Relaxed structures: Pb4SnS3Se2

Films of Pb4SnS3Se2 with (010) faces were cut to different thicknesses. Each has the bulk's composition, and bare surfaces. Indices refer to the conventional cell of the ordered crystal (Cm). The in-plane lattice was held at the bulk's, and all atoms relaxed.

The (010) surface of Pb4SnS3Se2 (Cm), 4.2 Å film, relaxed in HSE06:
20
Lattice="12.8685 -0.0109 0 -2.8859 10.0592 0 0 0 15.1045" pbc="T T F"
Pb -0.82 6.983 6.344
Pb 3.478 1.095 6.479
Sn 10.435 3.091 6.535
Pb 5.022 5.07 6.596
Pb 6.245 9.09 6.602
Se 9.359 8.014 6.707
S 0.885 1.967 6.84
Se 2.274 6.089 6.751
S 7.98 3.915 7.098
S 3.613 9.958 7.055
S -1.378 4.934 8.049
S 0.103 8.95 8.006
S 5.876 6.991 8.265
Se 10.151 1.054 8.353
Se 4.368 2.99 8.397
Pb 0.031 0.046 8.509
Pb 1.253 4.065 8.503
Pb 8.469 6.119 8.626
Sn 2.558 8.126 8.569
Pb 7.057 1.948 8.761

The (010) surface of Pb4SnS3Se2 (Cm), 4.2 Å film, relaxed in PBEsol:
20
Lattice="12.6205 0.0033 0 -2.8192 9.9206 0 0 0 15.1045" pbc="T T F"
Pb -0.761 6.873 6.38
Pb 3.439 1.061 6.508
Sn 10.351 3.02 6.594
Pb 4.986 4.973 6.588
Pb 6.191 8.987 6.602
Se 2.198 6.008 6.664
Se 9.127 7.939 6.676
S 0.777 1.976 6.833
S 7.794 3.873 7.039
S 3.494 9.87 6.966
S 11.213 4.911 8.138
S 0.074 8.831 8.066
S 5.677 6.938 8.271
Se 9.918 1.05 8.44
Se 4.227 2.977 8.429
Pb 0.086 0.011 8.517
Pb 1.291 4.025 8.502
Sn 2.632 7.979 8.511
Pb 8.34 6.023 8.597
Pb 6.959 1.914 8.725

The (010) surface of Pb4SnS3Se2 (Cm), 4.2 Å film, relaxed in r2SCAN:
20
Lattice="12.8815 -0.0229 0 -2.8981 10.0619 0 0 0 15.1045" pbc="T T F"
Pb -0.828 6.983 6.33
Pb 3.484 1.093 6.466
Sn 10.437 3.085 6.52
Pb 5.024 5.068 6.588
Pb 6.239 9.08 6.589
Se 9.364 8.002 6.71
S 0.886 1.967 6.834
Se 2.274 6.087 6.765
S 7.983 3.907 7.1
S 3.607 9.954 7.059
S -1.385 4.934 8.046
S 0.093 8.95 8.005
Se 10.163 1.044 8.339
S 5.877 6.987 8.271
Se 4.372 2.983 8.395
Pb 0.032 0.048 8.517
Pb 1.247 4.06 8.516
Pb 8.475 6.113 8.639
Sn 2.547 8.128 8.585
Pb 7.062 1.941 8.775

The (010) surface of Pb4SnS3Se2 (Cm), 6.3 Å film, relaxed in HSE06:
30
Lattice="12.8685 -0.0109 0 -2.8859 10.0592 0 0 0 17.2091" pbc="T T F"
Se 2.384 6.031 6.526
Se 9.471 7.936 6.479
Pb 3.312 1.01 6.59
S 0.986 1.912 6.649
Sn 10.409 3.186 6.623
S 8.139 3.904 6.626
Pb 4.835 5.172 6.581
Pb -0.934 7.045 6.638
Pb 6.129 9.134 6.564
S 3.748 9.922 6.701
Pb 0.062 0.01 8.605
Se 10.057 1.033 8.605
Pb 7.149 1.971 8.605
Se 4.299 3.016 8.605
Pb 1.374 3.971 8.605
S 11.339 4.974 8.605
Pb 8.503 6.068 8.605
S 5.662 7.129 8.605
Sn 2.897 8.093 8.605
S -0.004 8.985 8.605
S 3.748 9.922 10.508
Pb 3.312 1.01 10.619
S 0.986 1.912 10.56
Sn 10.409 3.186 10.586
S 8.139 3.904 10.583
Pb 4.835 5.172 10.628
Pb -0.934 7.045 10.571
Pb 6.129 9.134 10.645
Se 2.384 6.031 10.683
Se 9.471 7.936 10.73

The (010) surface of Pb4SnS3Se2 (Cm), 6.3 Å film, relaxed in PBEsol:
30
Lattice="12.6205 0.0033 0 -2.8192 9.9206 0 0 0 17.2091" pbc="T T F"
Se 9.256 7.854 6.497
Pb 3.289 1.008 6.607
Sn 10.247 3.134 6.638
S 7.952 3.861 6.642
Pb 4.799 5.107 6.583
Se 2.316 5.984 6.57
Pb -0.877 6.936 6.648
Pb 6.059 9 6.56
S 0.931 1.898 6.656
S 3.642 9.775 6.727
Pb 0.062 0.002 8.605
Se 9.872 1.009 8.605
Pb 7.004 1.95 8.605
Se 4.226 3.017 8.605
Pb 1.324 3.933 8.605
S 11.13 4.918 8.605
Pb 8.32 5.993 8.605
S 5.569 7.036 8.605
Sn 2.827 7.985 8.605
S 0.047 8.858 8.605
S 3.642 9.775 10.482
Pb 3.289 1.008 10.602
S 0.931 1.898 10.553
Sn 10.247 3.134 10.571
S 7.952 3.861 10.568
Pb 4.799 5.107 10.626
Se 2.316 5.984 10.639
Pb -0.877 6.936 10.561
Pb 6.059 9 10.65
Se 9.256 7.854 10.712

The (010) surface of Pb4SnS3Se2 (Cm), 6.3 Å film, relaxed in r2SCAN:
30
Lattice="12.8815 -0.0229 0 -2.8981 10.0619 0 0 0 17.2091" pbc="T T F"
Se 2.382 6.035 6.533
Se 9.47 7.927 6.481
Pb 3.326 1.004 6.584
S 0.989 1.91 6.645
Sn 10.417 3.176 6.615
S 8.138 3.893 6.625
Pb 4.846 5.17 6.573
Pb -0.938 7.039 6.631
Pb 6.132 9.131 6.553
S 3.736 9.912 6.704
Pb 0.054 0.015 8.605
Se 10.071 1.029 8.605
Pb 7.142 1.967 8.605
Se 4.304 3.018 8.605
Pb 1.356 3.975 8.605
S 11.345 4.954 8.605
Pb 8.485 6.066 8.605
S 5.669 7.129 8.605
Sn 2.877 8.092 8.605
S 0.002 8.979 8.605
S 3.736 9.912 10.505
Pb 3.326 1.004 10.625
S 0.989 1.91 10.564
Sn 10.417 3.176 10.595
S 8.138 3.893 10.584
Pb 4.846 5.17 10.636
Pb -0.938 7.039 10.578
Se 2.382 6.035 10.676
Se 9.47 7.927 10.728
Pb 6.132 9.131 10.656

The (010) surface of Pb4SnS3Se2 (Cm), 8.4 Å film, relaxed in HSE06:
40
Lattice="12.8685 -0.0109 0 -2.8859 10.0592 0 0 0 19.3136" pbc="T T F"
Pb -0.847 7.027 6.272
Pb 3.41 1.059 6.355
Sn 10.423 3.135 6.412
Pb 6.2 9.035 6.411
Pb 4.985 5.142 6.469
Se 2.285 6.106 6.538
Se 9.339 7.989 6.51
S 0.885 1.974 6.643
S 7.982 3.893 6.81
S 3.625 9.975 6.79
S -1.399 4.982 8.001
S 0.097 8.961 8.004
Se 10.105 0.981 8.156
Se 4.357 3.007 8.244
S 5.832 7.02 8.229
Pb 0.033 0.033 8.356
Pb 1.302 4.041 8.359
Pb 8.528 6.069 8.443
Sn 2.689 8.122 8.355
Pb 7.128 1.943 8.553
Pb -0.749 6.978 10.761
Pb 3.537 1.045 10.871
Sn 10.566 3.087 10.958
Pb 5.024 5.057 10.958
Pb 6.293 9.065 10.955
S 0.841 1.996 11.085
Se 9.349 8.031 11.07
Se 2.227 6.016 11.157
S 7.975 3.926 11.31
S 3.593 10.007 11.313
S -1.366 4.951 12.523
S 0.104 8.928 12.503
S 5.876 6.998 12.671
Pb -0.007 0.117 12.845
Se 10.162 1.071 12.776
Se 4.348 2.965 12.804
Pb 1.209 4.011 12.903
Sn 2.546 8.17 12.901
Pb 7.031 1.992 13.042
Pb 8.401 6.083 12.958

The (010) surface of Pb4SnS3Se2 (Cm), 8.4 Å film, relaxed in PBEsol:
40
Lattice="12.6205 0.0033 0 -2.8192 9.9206 0 0 0 19.3136" pbc="T T F"
Pb 3.37 1 6.449
Pb -0.786 6.916 6.439
Sn 10.3 3.1 6.545
Pb 4.938 5.079 6.539
Pb 6.136 8.924 6.504
Se 2.214 6.029 6.566
Se 9.113 7.897 6.563
S 0.809 1.958 6.675
S 7.805 3.869 6.809
S 3.52 9.872 6.821
S 11.209 4.929 8.22
S 0.083 8.848 8.185
Se 9.897 0.995 8.306
Se 4.24 2.983 8.316
Pb 0.076 0.016 8.427
Pb 1.319 3.973 8.427
S 5.644 6.968 8.354
Sn 2.749 7.986 8.434
Pb 8.371 5.964 8.512
Pb 7.005 1.934 8.604
Pb -0.715 6.893 10.71
Pb 3.471 1.002 10.802
Sn 10.468 3.027 10.88
Pb 4.977 4.978 10.886
Pb 6.22 8.935 10.887
S 0.744 2.006 10.959
Se 2.177 5.954 11.008
Se 9.141 7.945 10.998
S 7.803 3.89 11.129
S 3.489 9.887 11.094
S -1.381 4.91 12.493
S 0.085 8.827 12.505
S 5.71 6.92 12.638
Se 9.933 1.071 12.747
Pb 0.037 0.117 12.775
Se 4.212 2.935 12.751
Pb 1.236 3.962 12.81
Sn 2.58 8.059 12.769
Pb 6.934 1.957 12.874
Pb 8.27 5.962 12.865

The (010) surface of Pb4SnS3Se2 (Cm), 8.4 Å film, relaxed in r2SCAN:
40
Lattice="12.8815 -0.0229 0 -2.8981 10.0619 0 0 0 19.3136" pbc="T T F"
Pb 3.413 1.059 6.346
Pb -0.858 7.034 6.258
Sn 10.421 3.129 6.396
Pb 6.193 9.018 6.405
Pb 4.99 5.144 6.464
Se 9.341 7.972 6.534
Se 2.288 6.108 6.561
S 0.887 1.976 6.655
S 7.983 3.881 6.83
S 3.62 9.972 6.809
S -1.399 4.982 7.991
S 0.089 8.963 8.009
Se 10.117 0.97 8.139
Se 4.366 3.003 8.239
S 5.839 7.012 8.248
Pb 0.029 0.039 8.381
Pb 1.293 4.041 8.386
Sn 2.675 8.126 8.378
Pb 8.533 6.051 8.478
Pb 7.133 1.934 8.589
Pb -0.757 6.976 10.725
Pb 3.541 1.031 10.836
Sn 10.564 3.084 10.935
Pb 5.021 5.058 10.933
Pb 6.285 9.061 10.927
S 0.848 1.992 11.065
Se 9.358 8.023 11.075
Se 2.227 6.012 11.174
S 7.978 3.921 11.305
S 3.592 10.002 11.322
S -1.371 4.952 12.504
S 0.093 8.923 12.484
S 5.879 6.996 12.658
Pb -0.001 0.125 12.85
Se 10.177 1.066 12.752
Se 4.35 2.952 12.78
Pb 1.201 3.999 12.909
Sn 2.531 8.171 12.918
Pb 8.405 6.079 12.968
Pb 7.032 1.991 13.055
